Relaxed structures: Mn2SbBi

In Mn2SbBi, every Mn atom was replaced by Cr or Cu. Each began in the structure of Mn2SbBi, and the atoms and the lattice relaxed within its symmetry.

Cu2SbBi (P-6m2), relaxed in PBE (VASP):
{"group": "P-6m2", "cell": {"a": 4.32, "c": 5.173}, "sites": [["Bi", "1c", "1/3", "2/3", 0], ["Cu", "2g", 0, 0, 0.2575], ["Sb", "1f", "2/3", "1/3", 0.5]]}
